Zr9Co2P4 (P4/mbm)

The starting structure is Materials Project mp-1207414.

Method
VASP relaxed the atoms and the lattice in PBE, with PBE PAW potentials (P, Co, Zr_sv), a 520 eV cutoff, Gaussian smearing of 0.1 eV and 2×2×7 k-points along the computed cell's own vectors. The spins are collinear and spin–orbit coupling is left out, so no moment has an orbital part. An atom's moment is the part within a sphere round it, so the atoms' moments needn't add up to the cell's.

Computing times, on virtual CPUs of a shared server
Method | k-points | Work | Runs | Total CPU time
PBE (VASP) | 2×2×7 | 1 cell of 30 atoms, relaxed | 4 | 8.3 h
A total includes any relaxation, mostly from another method's geometry, and further runs for band edges, spin states, other properties or references, whose cells and meshes can differ.

The PBE formation energy is against the pure elements, each relaxed by the same method, and has no fitted corrections. In a test on known compounds, such values lay typically 0.05 eV per atom from measured enthalpies, and over 0.18 in one case of ten. It doesn't show whether the crystal is stable against other compounds.

Structure
The crystal is tetragonal (P4/mbm). Its 30-atom cell in JSON:
{"lattice_angstrom": [[12.0742, 0.0, 0.0], [0.0, 12.0742, 0.0], [0.0, 0.0, 3.6619]], "species": ["P", "P", "P", "P", "P", "P", "P", "P", "Co", "Co", "Co", "Co", "Zr", "Zr", "Zr", "Zr", "Zr", "Zr", "Zr", "Zr", "Zr", "Zr", "Zr", "Zr", "Zr", "Zr", "Zr", "Zr", "Zr", "Zr"], "fractional": [[0.0572, 0.225, 0.0], [0.9428, 0.775, 0.0], [0.225, 0.9428, 0.0], [0.5572, 0.275, 0.0], [0.775, 0.0572, 0.0], [0.4428, 0.725, 0.0], [0.725, 0.5572, 0.0], [0.275, 0.4428, 0.0], [0.7503, 0.2503, 0.0], [0.2497, 0.7497, 0.0], [0.2503, 0.2497, 0.0], [0.7497, 0.7503, 0.0], [0.181, 0.1047, 0.5], [0.819, 0.8953, 0.5], [0.1047, 0.819, 0.5], [0.681, 0.3953, 0.5], [0.8953, 0.181, 0.5], [0.319, 0.6047, 0.5], [0.6047, 0.681, 0.5], [0.3953, 0.319, 0.5], [0.6217, 0.1217, 0.5], [0.3783, 0.8783, 0.5], [0.1217, 0.3783, 0.5], [0.8783, 0.6217, 0.5], [0.0, 0.0, 0.0], [0.5, 0.5, 0.0], [0.0955, 0.5955, 0.0], [0.9045, 0.4045, 0.0], [0.5955, 0.9045, 0.0], [0.4045, 0.0955, 0.0]]}

Spin moments in μB, in the same order of atoms:
PBE: 0.00 0.00 0.00 0.00 0.00 0.00 0.00 0.00 0.01 0.01 0.01 0.01 0.00 0.00 0.00 0.00 0.00 0.00 0.00 0.00 0.00 0.00 0.00 0.00 0.00 0.00 0.00 0.00 0.00 0.00

Results
Property | Method and value
Net spin moment of the 30-atom cell | PBE gives 0.04 μB
Formation energy | PBE gives −0.981 eV/atom
Volume | PBE gives 17.80 Å³ per atom

In PBE the state given has no atom with a moment of 0.1 μB or more, and no gap or one of under 0.1 eV. Its spins started with sizes of 2.5 μB on Co. The crystal was first relaxed from a start with parallel spins, and two other patterns of signs were then tried at that geometry. Both ended with much the same moments as the first. An order that wasn't tried may lie lower. The relaxation kept the symmetry of the atoms and their starting spins. Any distortions of under 0.02 Å were then averaged out.